Relaxed structures: LaAu2Ge2

One point defect at a time was put into LaAu2Ge2: Ge vacancy (5-fold site); Au vacancy (4-fold site); La-on-Au antisite (5-fold site). The perfect cell has 30 atoms. Its lattice was held, and the atoms relaxed.

A neutral Ge vacancy (5-fold site) in LaAu2Ge2 (P4/nmm), 30-atom cell, relaxed in r2SCAN:
{"group": "Cmm2", "cell": {"a": 6.36, "b": 19.08, "c": 10.417}, "sites": [["Au", "2a", 0, 0, 0.8493], ["Au", "2b", 0, 0.5, 0.3626], ["Au", "4c", 0.25, 0.25, 0.9891], ["Au", "4e", 0, 0.1618, 0.3683], ["Au", "4e", 0, 0.3366, 0.6061], ["Au", "8f", 0.2378, 0.4104, 0.9967], ["Ge", "2b", 0, 0.5, 0.119], ["Ge", "4c", 0.25, 0.25, 0.486], ["Ge", "4e", 0, 0.1662, 0.125], ["Ge", "4e", 0, 0.3314, 0.8493], ["Ge", "8f", 0.2208, 0.0703, 0.5064], ["La", "2a", 0, 0, 0.2274], ["La", "2b", 0, 0.5, 0.7466], ["La", "4e", 0, 0.1658, 0.7359], ["La", "4e", 0, 0.3325, 0.2479]]}

A neutral Ge vacancy (5-fold site) in LaAu2Ge2 (P4/nmm), 30-atom cell, relaxed in PBEsol:
{"group": "Cmm2", "cell": {"a": 6.298, "b": 18.895, "c": 10.348}, "sites": [["Au", "2a", 0, 0, 0.7987], ["Au", "2b", 0, 0.5, 0.3688], ["Au", "4c", 0.25, 0.25, 0.9922], ["Au", "4e", 0, 0.1616, 0.3682], ["Au", "4e", 0, 0.3351, 0.614], ["Au", "8f", 0.2384, 0.0796, 0.9885], ["Ge", "2b", 0, 0.5, 0.1241], ["Ge", "4c", 0.25, 0.25, 0.4867], ["Ge", "4e", 0, 0.1653, 0.1249], ["Ge", "4e", 0, 0.3366, 0.8606], ["Ge", "8f", 0.2217, 0.0722, 0.5124], ["La", "2a", 0, 0, 0.2397], ["La", "2b", 0, 0.5, 0.7431], ["La", "4e", 0, 0.1695, 0.7418], ["La", "4e", 0, 0.3331, 0.2388]]}

A neutral Au vacancy (4-fold site) in LaAu2Ge2 (P4/nmm), 30-atom cell, relaxed in r2SCAN:
{"group": "C222", "cell": {"a": 6.36, "b": 19.08, "c": 10.417}, "sites": [["Au", "2b", 0, 0.5, 0], ["Au", "4g", 0, 0.1611, 0], ["Au", "4g", 0, 0.3308, 0], ["Au", "4k", 0.25, 0.25, 0.6271], ["Au", "8l", 0.2483, 0.4168, 0.3697], ["Ge", "2c", 0, 0.5, 0.5], ["Ge", "2d", 0, 0, 0.5], ["Ge", "4h", 0, 0.1656, 0.5], ["Ge", "4h", 0, 0.3338, 0.5], ["Ge", "4k", 0.25, 0.25, 0.8687], ["Ge", "8l", 0.2485, 0.4176, 0.1273], ["La", "4k", 0.25, 0.25, 0.2471], ["La", "8l", 0.2497, 0.0829, 0.7562]]}

A neutral Au vacancy (4-fold site) in LaAu2Ge2 (P4/nmm), 30-atom cell, relaxed in PBEsol:
{"group": "C222", "cell": {"a": 6.298, "b": 18.895, "c": 10.348}, "sites": [["Au", "2b", 0, 0.5, 0], ["Au", "4g", 0, 0.1628, 0], ["Au", "4g", 0, 0.3334, 0], ["Au", "4k", 0.25, 0.25, 0.6281], ["Au", "8l", 0.248, 0.4165, 0.3686], ["Ge", "2c", 0, 0.5, 0.5], ["Ge", "2d", 0, 0, 0.5], ["Ge", "4h", 0, 0.1656, 0.5], ["Ge", "4h", 0, 0.3337, 0.5], ["Ge", "4k", 0.25, 0.25, 0.8696], ["Ge", "8l", 0.2427, 0.0798, 0.1262], ["La", "4k", 0.25, 0.25, 0.2462], ["La", "8l", 0.2496, 0.4169, 0.7551]]}

A neutral La-on-Au antisite (5-fold site) in LaAu2Ge2 (P4/nmm), 30-atom cell, relaxed in r2SCAN:
{"group": "Cmm2", "cell": {"a": 6.36, "b": 19.08, "c": 10.417}, "sites": [["Au", "2b", 0, 0.5, 0.3701], ["Au", "4c", 0.25, 0.25, 0.005], ["Au", "4e", 0, 0.1703, 0.3759], ["Au", "4e", 0, 0.3243, 0.662], ["Au", "8f", 0.2341, 0.0784, 0.0012], ["Ge", "2a", 0, 0, 0.8407], ["Ge", "2b", 0, 0.5, 0.1308], ["Ge", "4c", 0.25, 0.25, 0.5079], ["Ge", "4e", 0, 0.1663, 0.135], ["Ge", "4e", 0, 0.3372, 0.8917], ["Ge", "8f", 0.1979, 0.3971, 0.4897], ["La", "2a", 0, 0, 0.2322], ["La", "2a", 0, 0, 0.5615], ["La", "2b", 0, 0.5, 0.7582], ["La", "4e", 0, 0.1695, 0.7661], ["La", "4e", 0, 0.3332, 0.2279]]}

A neutral La-on-Au antisite (5-fold site) in LaAu2Ge2 (P4/nmm), 30-atom cell, relaxed in PBEsol:
{"group": "Cmm2", "cell": {"a": 6.298, "b": 18.895, "c": 10.348}, "sites": [["Au", "2b", 0, 0.5, 0.3717], ["Au", "4c", 0.25, 0.25, 0.0037], ["Au", "4e", 0, 0.1706, 0.3745], ["Au", "4e", 0, 0.3259, 0.662], ["Au", "8f", 0.2329, 0.0781, 0.0018], ["Ge", "2a", 0, 0, 0.8409], ["Ge", "2b", 0, 0.5, 0.1317], ["Ge", "4c", 0.25, 0.25, 0.5089], ["Ge", "4e", 0, 0.1664, 0.1343], ["Ge", "4e", 0, 0.3381, 0.8924], ["Ge", "8f", 0.2009, 0.3973, 0.4887], ["La", "2a", 0, 0, 0.2366], ["La", "2a", 0, 0, 0.5635], ["La", "2b", 0, 0.5, 0.7572], ["La", "4e", 0, 0.1693, 0.7641], ["La", "4e", 0, 0.3329, 0.2284]]}
